Relaxed structures from a DFT study of Al on Zr's site in ZrO2 (P21/c)

They can include metastable forms and reference structures, such as a clean host or a free molecule. Learned potentials proposed many of the starting structures, and made any amorphous part.

A periodic cell (AlO48Zr23, charge -1), relaxed in r2SCAN:
72
Lattice="6.0144 -5.2253 -5.2696 6.0144 5.2253 -5.2696 3.4302 0 10.5104" pbc="T T T"
O 8.555 0.909 -7.091
Zr 10.285 -0.237 -6.81
Zr 7.327 -2.883 -6.366
Zr 7.356 2.419 -6.37
O 9.049 -1.748 -6.056
O 10.937 1.267 -5.442
O 11.371 -1.294 -5.15
O 6.245 -1.219 -5.149
O 6.269 4.159 -5.06
O 8.104 1.734 -4.46
O 7.983 -3.603 -4.439
Zr 9.725 -2.459 -4.173
Zr 9.81 2.87 -4.161
Zr 12.049 0.204 -3.766
Zr 6.91 0.236 -3.744
O 8.615 -0.901 -3.443
O 5.459 -3.984 -2.864
O 10.474 1.341 -2.788
O 5.352 1.358 -2.757
O 5.826 -1.377 -2.518
O 10.957 -1.352 -2.527
O 5.882 3.899 -2.503
O 7.693 -4.384 -1.851
O 12.794 0.88 -1.861
O 2.543 0.879 -1.844
O 7.672 0.875 -1.824
Zr 4.258 -0.232 -1.542
Zr 9.404 -0.223 -1.541
Zr 14.575 -0.165 -1.53
Zr 6.508 -2.879 -1.158
Zr 6.483 2.399 -1.104
O 8.224 -1.752 -0.832
O 3.061 -1.722 -0.805
O 8.217 3.488 -0.803
O 4.906 1.261 -0.127
O 10.065 1.268 -0.133
O 5.394 -1.273 0.108
O 10.549 -1.263 0.106
O 7.25 -3.517 0.779
O 7.248 1.726 0.801
O 12.4 1.72 0.789
Zr 8.972 -2.4 1.083
Zr 8.966 2.851 1.107
Zr 6.053 0.22 1.504
Zr 11.203 0.224 1.519
Al 1.032 0.14 1.728
O 2.592 -0.891 1.835
O 7.775 -0.893 1.811
O 12.915 -0.904 1.836
O 7.767 4.342 1.815
O 9.673 -3.902 2.433
O 4.482 1.327 2.494
O 9.641 1.346 2.498
O 4.955 -1.345 2.74
O 10.096 -1.349 2.736
O 10.112 3.886 2.751
O 6.826 0.907 3.409
Zr 3.4 -0.225 3.732
Zr 8.537 -0.217 3.728
Zr 5.652 2.407 4.145
Zr 5.629 -2.834 4.152
O 7.3 -1.674 4.449
O 7.384 3.524 4.45
O 9.041 -3.769 4.923
O 4.083 1.278 5.11
O 9.209 1.33 5.12
O 4.528 -1.27 5.384
O 6.426 1.747 6.042
Zr 8.165 -2.453 6.335
Zr 8.174 2.913 6.349
Zr 5.253 0.229 6.751
O 6.942 -0.905 7.072

A periodic cell (AlO48Zr23, charge +1), relaxed in r2SCAN:
72
Lattice="6.0144 -5.2253 -5.2696 6.0144 5.2253 -5.2696 3.4302 0 10.5104" pbc="T T T"
O 8.514 0.865 -7.062
Zr 10.27 -0.174 -6.803
Zr 7.366 2.406 -6.35
O 9.083 -1.791 -5.96
O 10.945 1.287 -5.386
O 6.283 -1.239 -5.172
O 11.458 -1.231 -5.143
O 6.223 4.083 -5.042
O 7.075 -3.864 -4.643
O 8.131 1.715 -4.456
Zr 9.833 2.862 -4.167
Zr 4.708 -2.377 -4.103
Zr 10.021 -2.297 -4.141
Zr 6.936 0.215 -3.756
Zr 12.13 0.282 -3.737
O 8.645 -0.978 -3.433
O 5.375 1.342 -2.75
O 10.546 1.36 -2.757
O 5.257 -3.946 -2.746
O 5.838 -1.351 -2.524
O 11.04 -1.306 -2.531
O 5.875 3.895 -2.496
O 7.654 -4.346 -2.026
O 12.934 0.958 -1.853
O 2.552 0.928 -1.819
O 7.715 0.883 -1.85
Zr 4.254 -0.209 -1.522
Zr 9.422 -0.219 -1.538
Zr 6.494 -2.875 -1.183
Zr 6.529 2.37 -1.121
O 3.073 -1.732 -0.814
O 8.22 -1.731 -0.845
O 8.213 3.523 -0.815
O 4.9 1.304 -0.113
O 10.087 1.281 -0.138
O 5.4 -1.254 0.102
O 10.555 -1.26 0.088
O 7.31 -3.547 0.698
O 7.259 1.719 0.782
O 12.436 1.716 0.787
Zr 8.971 -2.382 1.046
Zr 8.988 2.833 1.087
Zr 6.067 0.207 1.509
Zr 11.22 0.241 1.502
O 2.579 -0.88 1.789
O 7.761 -0.916 1.825
Al 0.91 -0.134 1.796
O 7.792 4.317 1.85
O 12.888 -0.95 1.882
O 9.671 -3.865 2.448
O 4.478 1.385 2.481
O 9.647 1.356 2.492
O 4.937 -1.309 2.743
O 10.105 -1.304 2.693
O 10.133 3.888 2.758
O 6.819 0.897 3.413
Zr 3.367 -0.2 3.697
Zr 8.535 -0.197 3.73
Zr 8.566 4.958 3.724
Zr 10.817 -2.74 3.985
Zr 5.651 -2.805 4.163
Zr 5.642 2.388 4.157
O 7.36 -1.694 4.486
O 7.363 3.509 4.462
O 9.242 -3.807 5.051
O 4.062 1.271 5.097
O 9.211 1.308 5.131
O 4.54 -1.268 5.379
O 6.4 1.722 6.044
Zr 8.131 2.856 6.367
Zr 5.211 0.222 6.759
O 6.928 -0.885 7.098

A periodic cell (AlO48Zr23, atomic moments summing to 0.9 μB), relaxed in r2SCAN:
72
Lattice="6.0144 -5.2253 -5.2696 6.0144 5.2253 -5.2696 3.4302 0 10.5104" pbc="T T T"
O 8.552 0.918 -7.081
Zr 10.268 -0.227 -6.805
Zr 7.361 2.43 -6.361
O 9.05 -1.757 -6.018
O 10.935 1.283 -5.446
O 6.264 -1.226 -5.151
O 11.39 -1.28 -5.15
O 6.263 4.193 -5.021
O 7.985 -3.734 -4.421
O 8.108 1.746 -4.435
Zr 9.842 -2.404 -4.161
Zr 9.832 2.858 -4.177
Zr 12.081 0.225 -3.765
Zr 6.905 0.233 -3.744
O 8.595 -0.962 -3.448
O 5.457 -4.001 -2.885
O 10.48 1.337 -2.799
O 5.353 1.353 -2.755
O 5.823 -1.377 -2.528
O 10.974 -1.343 -2.54
O 5.883 3.9 -2.498
O 7.668 -4.398 -1.888
O 12.813 0.907 -1.87
O 2.535 0.89 -1.801
O 7.674 0.858 -1.829
Zr 4.264 -0.229 -1.536
Zr 9.411 -0.218 -1.543
Zr 14.582 -0.155 -1.518
Zr 6.513 -2.871 -1.172
Zr 6.5 2.392 -1.115
O 8.236 -1.756 -0.848
O 3.071 -1.722 -0.794
O 8.228 3.493 -0.834
O 4.899 1.276 -0.124
O 10.062 1.278 -0.144
O 5.41 -1.268 0.101
O 10.554 -1.251 0.101
O 7.266 -3.515 0.75
O 7.247 1.739 0.789
O 12.404 1.72 0.778
Zr 8.973 -2.392 1.066
Zr 8.97 2.852 1.105
Zr 6.065 0.225 1.501
Zr 11.205 0.236 1.514
O 2.55 -0.866 1.803
O 7.778 -0.886 1.809
Al 0.947 0.05 1.779
O 7.778 4.346 1.821
O 12.904 -0.911 1.859
O 9.676 -3.888 2.423
O 4.479 1.342 2.488
O 9.645 1.354 2.492
O 4.931 -1.333 2.728
O 10.098 -1.339 2.731
O 10.113 3.895 2.771
O 6.832 0.924 3.398
Zr 3.396 -0.2 3.729
Zr 8.533 -0.201 3.727
Zr 5.629 -2.82 4.149
Zr 10.74 -2.842 4.089
Zr 5.662 2.414 4.154
O 7.293 -1.649 4.462
O 7.388 3.539 4.467
O 9.072 -3.737 4.919
O 4.087 1.285 5.101
O 9.216 1.338 5.123
O 4.524 -1.258 5.388
O 6.423 1.742 6.051
Zr 8.153 -2.444 6.334
Zr 8.162 2.911 6.357
Zr 5.247 0.223 6.756
O 6.932 -0.903 7.093

A periodic cell (AlO96Zr47, charge -1), relaxed in r2SCAN:
144
Lattice="-4.2916 10.4506 -5.2504 -4.2916 -10.4506 -5.2504 -6.8758 0 10.5295" pbc="T T T"
Al -7.55 0.133 -8.773
O -9.129 1.243 -8.104
O -8.7 -1.324 -7.751
O -6.918 -4.331 -7.068
O -6.919 0.825 -7.079
Zr -10.304 -0.217 -6.802
Zr -8.081 2.354 -6.401
Zr -8.102 -2.823 -6.348
O -6.369 3.469 -6.077
O -6.367 -1.748 -6.037
O -4.706 -9.004 -5.559
O -4.538 -3.95 -5.358
O -9.673 1.281 -5.404
O -4.531 1.275 -5.366
O -4.525 6.54 -5.365
O -9.199 -1.261 -5.127
O -7.353 -3.487 -4.413
O -7.352 1.732 -4.445
O -7.332 6.986 -4.418
Zr -5.581 -7.679 -4.158
Zr -10.775 -2.4 -4.144
Zr -5.621 -2.397 -4.131
Zr -5.629 2.834 -4.147
Zr -5.556 8.134 -4.142
Zr -8.52 -5.02 -3.71
Zr -3.401 -5.008 -3.722
Zr -8.536 0.224 -3.724
Zr -3.388 0.222 -3.721
Zr -8.53 5.466 -3.725
Zr -3.391 5.46 -3.72
O -6.806 -6.117 -3.421
O -11.958 -0.889 -3.426
O -6.81 -0.87 -3.426
O -6.812 4.355 -3.438
O -10.115 -3.885 -2.725
O -4.957 -3.888 -2.723
O -10.112 1.345 -2.745
O -4.982 1.349 -2.74
O -4.962 6.592 -2.734
O -4.487 -6.605 -2.503
O -9.63 -1.348 -2.497
O -4.481 -1.346 -2.494
O -9.641 3.884 -2.489
O -4.489 3.891 -2.504
O -7.786 -4.354 -1.787
O -2.634 -4.355 -1.794
O -12.928 0.87 -1.815
O -7.796 0.876 -1.796
O -2.668 0.871 -1.814
O -7.787 6.1 -1.798
Zr -6.049 -5.452 -1.519
Zr -11.208 -0.222 -1.512
Zr -6.059 -0.216 -1.509
Zr -6.055 5.016 -1.515
Zr -8.979 -2.837 -1.079
Zr -3.79 -2.822 -1.072
Zr -8.988 2.4 -1.08
Zr -3.819 2.402 -1.092
Zr -8.968 7.617 -1.083
O -7.248 -6.95 -0.792
O -12.384 -1.737 -0.79
O -7.244 -1.741 -0.797
O -2.049 -1.727 -0.804
O -7.255 3.495 -0.801
O -2.144 3.546 -0.797
O -7.229 8.715 -0.813
O -10.552 -3.958 -0.091
O -5.383 -3.946 -0.102
O -10.562 1.26 -0.098
O -5.406 1.274 -0.105
O -10.55 6.482 -0.094
O -5.385 6.495 -0.107
O -10.068 -6.494 0.135
O -4.907 -6.485 0.122
O -10.066 -1.268 0.141
O -4.911 -1.263 0.131
O -10.107 3.931 0.149
O -4.931 3.959 0.129
O -8.202 -8.723 0.811
O -13.375 -3.478 0.842
O -8.219 -3.492 0.844
O -8.224 1.739 0.832
O -3.074 1.739 0.82
O -8.22 6.954 0.829
O -13.497 1.605 0.868
Zr -6.477 -7.609 1.104
Zr -11.67 -2.36 1.145
Zr -6.485 -2.398 1.121
Zr -11.758 2.76 1.131
Zr -6.495 2.837 1.117
Zr -9.408 0.22 1.54
Zr -4.247 0.225 1.534
Zr -9.43 5.43 1.543
Zr -9.416 -5.011 1.553
O -7.685 -6.118 1.846
O -7.673 -0.873 1.827
O -2.521 -0.881 1.828
O -7.689 4.352 1.831
O -12.872 -0.886 1.864
O -12.853 4.331 1.853
O -10.98 -3.874 2.537
O -5.829 -3.884 2.532
O -10.984 1.329 2.532
O -5.821 1.342 2.52
O -10.99 6.57 2.536
O -10.516 -6.582 2.768
O -10.499 -1.344 2.768
O -5.346 -1.342 2.762
O -10.522 3.87 2.767
O -5.355 3.881 2.758
O -10.497 9.108 2.782
O -3.462 0.898 3.431
O -8.66 -4.369 3.479
O -8.652 0.876 3.461
O -8.668 6.116 3.465
Zr -6.923 -0.222 3.746
Zr -6.929 5.019 3.746
Zr -12.076 -5.452 3.765
Zr -6.936 -5.473 3.768
Zr -12.069 -0.229 3.759
Zr -12.066 5.014 3.76
Zr -9.873 -8.12 4.194
Zr -9.841 -2.838 4.179
Zr -9.841 2.399 4.169
Zr -4.674 2.392 4.155
Zr -9.833 7.655 4.187
O -8.146 -6.991 4.495
O -8.105 -1.745 4.457
O -8.109 3.492 4.454
O -6.245 1.269 5.133
O -10.934 -6.468 5.4
O -10.918 -1.273 5.405
O -5.779 -1.276 5.388
O -10.933 3.978 5.397
O -10.9 9.383 5.484
O -9.082 -3.492 6.101
O -9.083 1.746 6.09
Zr -7.357 -2.385 6.39
Zr -7.348 2.835 6.374
Zr -5.098 0.216 6.778
O -8.533 -0.867 7.088
O -8.542 4.353 7.086
O -6.662 1.323 7.727
Zr -7.763 -0.17 9.034

A periodic cell (AlO96Zr47, charge +1), relaxed in r2SCAN:
144
Lattice="-4.2916 10.4506 -5.2504 -4.2916 -10.4506 -5.2504 -6.8758 0 10.5295" pbc="T T T"
Al -7.674 -0.153 -8.708
O -8.723 -1.339 -7.746
O -6.962 0.848 -7.236
O -6.93 -4.359 -7.05
Zr -10.349 -0.19 -6.774
Zr -8.109 2.337 -6.401
Zr -8.11 -2.847 -6.327
O -6.389 -1.723 -6.054
O -6.377 3.456 -6.073
O -4.483 -9.058 -5.427
O -4.532 -3.956 -5.364
O -4.535 1.255 -5.38
O -4.531 6.5 -5.359
O -9.685 1.269 -5.348
O -9.197 -1.269 -5.131
O -7.323 1.679 -4.49
O -7.347 -3.495 -4.423
O -7.35 6.941 -4.442
Zr -5.629 2.814 -4.154
Zr -5.609 -7.623 -4.081
Zr -10.765 -2.381 -4.139
Zr -5.617 -2.398 -4.139
Zr -5.623 8.068 -4.135
Zr -8.54 -5.01 -3.711
Zr -3.382 -5.027 -3.734
Zr -8.532 0.208 -3.722
Zr -3.381 0.202 -3.726
Zr -8.536 5.432 -3.719
Zr -3.399 5.437 -3.721
O -6.808 -6.109 -3.418
O -11.961 -0.865 -3.418
O -6.802 -0.887 -3.422
O -6.814 4.326 -3.433
O -5.048 -9.16 -2.731
O -10.11 -3.878 -2.725
O -4.949 -3.9 -2.737
O -10.103 1.339 -2.726
O -4.93 1.33 -2.737
O -4.965 6.575 -2.725
O -4.476 -6.589 -2.501
O -4.465 -1.357 -2.501
O -9.632 -1.341 -2.495
O -9.648 3.874 -2.485
O -4.476 3.874 -2.503
O -7.787 -4.355 -1.789
O -2.619 -4.374 -1.822
O -12.928 0.915 -1.793
O -7.766 0.88 -1.81
O -2.581 0.873 -1.798
O -7.786 6.087 -1.798
Zr -6.056 -5.452 -1.503
Zr -11.213 -0.214 -1.51
Zr -6.039 -0.228 -1.514
Zr -6.05 4.999 -1.516
Zr -3.818 -2.857 -1.096
Zr -8.969 -2.827 -1.088
Zr -8.949 2.38 -1.106
Zr -3.794 2.389 -1.088
Zr -8.957 7.62 -1.098
O -7.249 -6.963 -0.792
O -2.066 -1.777 -0.824
O -12.399 -1.731 -0.794
O -7.237 -1.736 -0.798
O -7.236 3.479 -0.805
O -2.061 3.471 -0.794
O -7.236 8.707 -0.802
O -12.394 3.429 -0.684
O -5.395 -3.962 -0.105
O -10.547 -3.945 -0.098
O -10.575 1.294 -0.089
O -5.383 1.266 -0.109
O -10.539 6.49 -0.099
O -5.393 6.486 -0.097
O -10.071 -6.484 0.124
O -4.91 -6.503 0.124
O -10.07 -1.253 0.131
O -4.9 -1.277 0.122
O -10.03 3.981 0.147
O -4.902 3.95 0.125
O -14.392 1.337 0.663
O -8.224 -8.712 0.831
O -13.378 -3.489 0.85
O -8.211 -3.484 0.836
O -8.235 1.749 0.831
O -3.044 1.721 0.825
O -8.211 6.992 0.834
Zr -6.478 -7.625 1.111
Zr -11.661 -2.372 1.125
Zr -6.477 -2.396 1.114
Zr -6.481 2.831 1.112
Zr -11.466 2.909 1.156
Zr -9.405 -4.983 1.526
Zr -9.399 0.211 1.539
Zr -4.25 0.217 1.535
Zr -9.361 5.494 1.555
O -12.882 -0.881 1.815
O -7.677 -0.874 1.821
O -2.541 -0.91 1.839
O -7.657 4.367 1.825
O -7.703 -6.135 1.866
O -12.848 4.224 1.861
O -10.974 -3.868 2.534
O -5.836 -3.901 2.527
O -5.836 1.341 2.516
O -10.999 1.373 2.517
O -10.979 6.561 2.536
O -10.504 -6.54 2.721
O -5.353 -1.353 2.752
O -10.534 -1.321 2.76
O -10.454 3.905 2.76
O -5.342 3.88 2.752
O -10.488 9.099 2.782
O -8.66 -4.373 3.471
O -8.668 0.861 3.46
O -3.519 0.862 3.461
O -8.638 6.127 3.467
Zr -6.924 -5.439 3.738
Zr -12.102 -0.213 3.734
Zr -6.921 -0.224 3.741
Zr -6.905 5.018 3.744
Zr -12.086 -5.438 3.763
Zr -12.077 4.992 3.769
Zr -9.815 -7.976 4.027
Zr -9.844 -2.827 4.171
Zr -9.832 2.384 4.182
Zr -4.686 2.393 4.159
Zr -9.829 7.625 4.199
O -8.108 3.491 4.446
O -8.11 -1.748 4.453
O -6.26 1.268 5.14
O -10.901 -6.486 5.375
O -10.92 -1.28 5.395
O -5.778 -1.271 5.384
O -10.932 3.951 5.39
O -10.963 9.292 5.492
O -9.062 -3.528 6.079
O -9.082 1.725 6.08
Zr -7.366 2.837 6.346
Zr -7.342 -2.413 6.366
Zr -5.107 0.214 6.776
O -8.529 -0.905 7.099
O -8.544 4.345 7.091
O -6.677 1.355 7.752
Zr -7.771 -0.283 9.001

A periodic cell (AlO96Zr47, atomic moments summing to 0.8 μB), relaxed in r2SCAN:
144
Lattice="-4.2916 10.4506 -5.2504 -4.2916 -10.4506 -5.2504 -6.8758 0 10.5295" pbc="T T T"
Al -7.638 0.028 -8.712
O -9.138 1.231 -8.114
O -8.704 -1.329 -7.741
O -6.925 -4.338 -7.065
O -6.94 0.813 -7.079
Zr -10.327 -0.217 -6.789
Zr -8.089 2.356 -6.392
Zr -8.107 -2.833 -6.338
O -6.366 -1.75 -6.055
O -6.376 3.469 -6.066
O -4.671 -8.985 -5.565
O -4.538 -3.96 -5.356
O -9.679 1.281 -5.402
O -4.535 1.272 -5.364
O -4.528 6.534 -5.361
O -9.201 -1.263 -5.126
O -7.352 -3.489 -4.416
O -7.353 1.729 -4.445
O -7.337 6.974 -4.425
Zr -5.593 -7.679 -4.156
Zr -10.771 -2.395 -4.138
Zr -5.622 -2.399 -4.132
Zr -5.632 2.833 -4.142
Zr -5.582 8.12 -4.138
Zr -8.524 -5.022 -3.708
Zr -3.405 -5.016 -3.72
Zr -8.535 0.22 -3.725
Zr -3.387 0.217 -3.716
Zr -8.537 5.458 -3.721
Zr -3.399 5.456 -3.718
O -6.81 -6.12 -3.419
O -11.962 -0.883 -3.411
O -6.808 -0.874 -3.431
O -6.817 4.35 -3.432
O -10.116 -3.884 -2.721
O -4.955 -3.894 -2.727
O -10.113 1.339 -2.74
O -4.977 1.346 -2.738
O -4.967 6.59 -2.728
O -4.495 -6.613 -2.503
O -9.63 -1.348 -2.496
O -4.48 -1.349 -2.495
O -9.649 3.88 -2.483
O -4.49 3.891 -2.503
O -7.787 -4.356 -1.787
O -2.628 -4.36 -1.804
O -12.939 0.879 -1.771
O -7.793 0.873 -1.797
O -2.657 0.879 -1.815
O -7.791 6.1 -1.795
Zr -6.055 -5.457 -1.515
Zr -11.204 -0.224 -1.506
Zr -6.055 -0.22 -1.51
Zr -6.059 5.014 -1.513
Zr -8.974 -2.837 -1.082
Zr -3.795 -2.827 -1.076
Zr -8.974 2.391 -1.091
Zr -3.824 2.401 -1.091
Zr -8.972 7.615 -1.084
O -7.257 -6.95 -0.782
O -12.387 -1.737 -0.785
O -7.243 -1.74 -0.797
O -2.052 -1.729 -0.802
O -7.256 3.491 -0.8
O -2.139 3.544 -0.793
O -7.238 8.72 -0.801
O -10.558 -3.949 -0.088
O -5.385 -3.95 -0.104
O -10.572 1.271 -0.091
O -5.406 1.272 -0.104
O -10.549 6.481 -0.091
O -5.39 6.494 -0.1
O -10.073 -6.487 0.132
O -4.913 -6.49 0.126
O -10.066 -1.262 0.138
O -4.91 -1.267 0.131
O -4.931 3.957 0.131
O -10.091 3.943 0.156
O -8.212 -8.726 0.827
O -8.218 -3.494 0.841
O -8.232 1.742 0.833
O -3.069 1.727 0.815
O -8.22 6.968 0.835
O -13.383 -3.462 0.86
O -13.498 1.495 0.89
Zr -6.482 -7.613 1.11
Zr -11.66 -2.369 1.136
Zr -6.483 -2.401 1.119
Zr -11.631 2.825 1.143
Zr -6.495 2.836 1.119
Zr -9.414 -5.003 1.548
Zr -9.403 0.215 1.544
Zr -4.254 0.223 1.535
Zr -9.409 5.458 1.55
O -12.885 -0.859 1.841
O -7.677 -0.878 1.83
O -2.531 -0.891 1.841
O -7.685 4.359 1.832
O -7.697 -6.128 1.86
O -12.879 4.257 1.867
O -10.98 -3.875 2.539
O -5.836 -3.889 2.532
O -10.985 1.344 2.535
O -5.826 1.34 2.521
O -10.993 6.565 2.54
O -10.522 -6.575 2.758
O -10.519 -1.341 2.764
O -5.351 -1.346 2.765
O -10.509 3.881 2.759
O -5.356 3.88 2.759
O -10.501 9.11 2.798
O -3.469 0.9 3.434
O -8.664 -4.368 3.477
O -8.659 0.869 3.464
O -8.666 6.125 3.472
Zr -6.926 -0.225 3.75
Zr -6.923 5.022 3.745
Zr -6.943 -5.466 3.763
Zr -12.089 -5.446 3.766
Zr -12.071 -0.218 3.765
Zr -12.072 5.009 3.768
Zr -9.891 -8.076 4.13
Zr -9.845 -2.837 4.18
Zr -9.838 2.394 4.178
Zr -4.68 2.393 4.159
Zr -9.835 7.654 4.196
O -8.112 3.494 4.449
O -8.145 -6.994 4.532
O -8.112 -1.747 4.464
O -6.249 1.267 5.134
O -10.915 -6.486 5.401
O -10.919 -1.277 5.406
O -5.784 -1.276 5.397
O -10.936 3.976 5.392
O -10.925 9.389 5.511
O -9.077 -3.515 6.098
O -9.085 1.743 6.087
Zr -7.363 -2.389 6.395
Zr -7.358 2.838 6.361
Zr -5.104 0.207 6.782
O -8.534 -0.872 7.097
O -8.545 4.358 7.085
O -6.661 1.332 7.722
Zr -7.766 -0.17 9.044

A periodic cell (AlO48Zr23, charge +1), relaxed in r2SCAN:
72
Lattice="6.0144 -5.2253 -5.2696 6.0144 5.2253 -5.2696 3.4302 0 10.5104" pbc="T T T"
O 8.607 0.839 -7.132
Zr 10.377 -0.25 -6.87
Zr 7.455 2.271 -6.457
Zr 7.413 -2.843 -6.357
O 9.1 -1.765 -6.107
O 10.911 1.269 -5.44
O 11.408 -1.279 -5.209
O 6.225 -1.284 -5.138
O 6.159 5.093 -4.999
O 8.064 1.766 -4.478
O 7.997 -3.478 -4.398
Zr 9.791 -2.432 -4.174
Zr 9.76 2.896 -4.147
Zr 11.993 0.233 -3.816
Zr 6.911 0.209 -3.743
O 8.651 -0.865 -3.483
Al 7.15 -4.859 -3.441
O 5.491 -3.926 -2.816
O 5.315 1.305 -2.757
O 10.451 1.36 -2.795
O 10.983 -1.359 -2.554
O 5.887 3.834 -2.602
O 5.806 -1.348 -2.5
O 12.744 0.834 -1.876
O 7.705 -4.348 -1.769
O 2.525 0.869 -1.823
O 7.661 0.856 -1.845
Zr 14.451 -0.224 -1.714
Zr 9.401 -0.227 -1.566
Zr 4.252 -0.218 -1.509
Zr 6.487 -2.822 -1.107
Zr 6.496 2.387 -1.133
O 3.034 -1.73 -0.815
O 8.222 -1.732 -0.817
O 8.251 3.432 -0.843
O 10.064 1.242 -0.15
O 4.905 1.268 -0.116
O 5.369 -1.271 0.129
O 10.574 -1.299 0.073
O 7.227 -3.487 0.815
O 7.242 1.711 0.804
O 12.383 1.714 0.802
Zr 8.967 -2.408 1.085
Zr 8.967 2.777 1.081
Zr 6.054 0.207 1.524
Zr 11.21 0.168 1.469
O 7.752 4.336 1.723
O 7.786 -0.895 1.823
O 12.93 -0.924 1.798
O 2.562 -0.81 1.816
O 9.628 -3.911 2.486
O 4.492 1.34 2.519
O 9.665 1.275 2.472
O 10.128 -1.376 2.732
O 4.94 -1.34 2.756
O 10.08 3.826 2.794
O 6.815 0.848 3.463
Zr 8.541 -0.25 3.72
Zr 3.397 -0.234 3.758
Zr 5.614 -2.836 4.146
Zr 5.636 2.383 4.133
O 7.394 -1.822 4.432
O 7.494 3.427 4.453
O 9.069 -4.015 5.041
O 4.087 1.255 5.14
O 9.239 1.339 5.108
O 4.535 -1.297 5.401
O 6.373 1.731 6.098
Zr 8.094 -2.412 6.408
Zr 8.049 2.784 6.385
Zr 5.182 0.188 6.798
O 6.903 -0.913 7.084

A periodic cell (AlO48Zr23, charge +1), relaxed in r2SCAN:
72
Lattice="6.0144 -5.2253 -5.2696 6.0144 5.2253 -5.2696 3.4302 0 10.5104" pbc="T T T"
O 8.594 0.992 -7.104
Zr 10.285 -0.274 -6.846
Zr 7.358 -2.799 -6.413
Zr 7.38 2.445 -6.342
O 9.053 -1.696 -6.064
O 10.934 1.278 -5.458
O 6.222 -1.218 -5.171
O 11.4 -1.288 -5.141
O 6.278 4.153 -5.045
O 8.007 -3.483 -4.49
O 8.12 1.83 -4.366
Zr 9.967 2.663 -4.275
Zr 9.781 -2.438 -4.175
Al 6.716 -4.745 -4.1
Zr 4.724 2.853 -4.133
Zr 12.124 0.143 -3.778
Zr 6.937 0.222 -3.747
O 8.66 -0.877 -3.469
O 5.535 -3.952 -2.876
O 5.361 1.261 -2.778
O 10.542 1.261 -2.794
O 5.823 -1.371 -2.557
O 10.998 -1.39 -2.534
O 5.665 3.715 -2.434
O 12.862 0.876 -1.881
O 7.673 0.813 -1.8
O 2.561 0.923 -1.842
O 7.722 -4.534 -1.67
Zr 9.427 -0.247 -1.557
Zr 14.579 -0.212 -1.55
Zr 4.272 -0.205 -1.541
Zr 6.506 -2.813 -1.197
Zr 6.514 2.374 -1.112
O 8.265 -1.832 -0.899
O 8.293 3.407 -0.827
O 3.02 -1.584 -0.618
O 4.913 1.252 -0.116
O 10.091 1.251 -0.147
O 5.473 -1.312 0.04
O 10.541 -1.283 0.1
O 7.254 -3.538 0.716
O 12.429 1.693 0.735
O 7.244 1.726 0.834
Zr 8.962 -2.41 1.077
Zr 8.994 2.798 1.092
Zr 6.055 0.22 1.497
Zr 11.207 0.222 1.509
O 7.753 -0.917 1.799
O 12.899 -0.887 1.797
O 7.832 4.331 1.791
O 1.885 -0.201 2.411
O 9.658 -3.878 2.469
O 4.447 1.291 2.516
O 9.638 1.336 2.499
O 4.769 -1.397 2.614
O 10.1 -1.317 2.718
O 10.139 3.88 2.761
O 6.782 0.845 3.421
Zr 8.545 -0.194 3.712
Zr 3.518 -0.252 3.846
Zr 5.655 -2.882 4.132
Zr 5.665 2.402 4.154
O 7.317 -1.702 4.43
O 7.406 3.482 4.432
O 9.167 -3.874 5.041
O 9.263 1.338 5.117
O 4.099 1.252 5.161
O 4.6 -1.293 5.376
O 6.438 1.717 6.055
Zr 8.11 -2.388 6.319
Zr 5.24 0.234 6.8
O 6.889 -0.96 7.137

A periodic cell (AlO48Zr23, charge +1), relaxed in HSE06:
72
Lattice="6.0144 -5.2253 -5.2696 6.0144 5.2253 -5.2696 3.4302 0 10.5104" pbc="T T T"
O 8.525 0.878 -7.084
Zr 10.271 -0.164 -6.814
Zr 7.373 2.398 -6.351
O 9.074 -1.785 -5.945
O 10.958 1.289 -5.392
O 6.268 -1.239 -5.163
O 11.454 -1.224 -5.138
O 6.205 4.066 -5.038
O 7.072 -3.884 -4.66
O 8.143 1.699 -4.476
Zr 9.832 2.862 -4.172
Zr 4.695 -2.369 -4.103
Zr 10.036 -2.281 -4.142
Zr 6.946 0.215 -3.756
Zr 12.137 0.29 -3.733
O 8.65 -0.98 -3.423
O 5.391 1.341 -2.759
O 10.561 1.362 -2.763
O 5.246 -3.928 -2.738
O 5.824 -1.35 -2.519
O 11.033 -1.302 -2.524
O 5.863 3.893 -2.489
O 7.649 -4.354 -2.022
O 7.729 0.894 -1.866
O 12.936 0.964 -1.866
O 2.559 0.945 -1.833
Zr 4.247 -0.206 -1.522
Zr 9.42 -0.221 -1.541
Zr 6.496 -2.88 -1.185
Zr 6.537 2.365 -1.121
O 3.062 -1.718 -0.797
O 8.211 -1.718 -0.831
O 8.209 3.529 -0.8
O 4.913 1.312 -0.121
O 10.099 1.279 -0.144
O 10.544 -1.261 0.091
O 5.384 -1.246 0.112
O 7.316 -3.553 0.688
O 7.27 1.707 0.764
O 12.443 1.704 0.771
Zr 8.964 -2.377 1.04
Zr 8.987 2.835 1.086
Zr 6.069 0.212 1.509
Zr 11.224 0.24 1.501
O 2.574 -0.908 1.813
O 7.754 -0.921 1.837
Al 0.913 -0.148 1.798
O 12.884 -0.959 1.893
O 7.787 4.307 1.861
O 9.679 -3.859 2.443
O 4.486 1.387 2.469
O 9.658 1.352 2.48
O 4.926 -1.307 2.748
O 10.099 -1.306 2.702
O 10.12 3.888 2.771
O 6.827 0.908 3.398
Zr 3.363 -0.202 3.693
Zr 8.529 -0.2 3.728
Zr 8.557 4.951 3.718
Zr 10.818 -2.735 3.985
Zr 5.652 -2.808 4.166
Zr 5.645 2.382 4.162
O 7.35 -1.685 4.496
O 7.352 3.52 4.476
O 9.269 -3.809 5.059
O 4.071 1.272 5.09
O 9.223 1.307 5.122
O 4.533 -1.271 5.394
O 6.404 1.709 6.028
Zr 8.125 2.855 6.363
Zr 5.212 0.227 6.765
O 6.916 -0.892 7.116
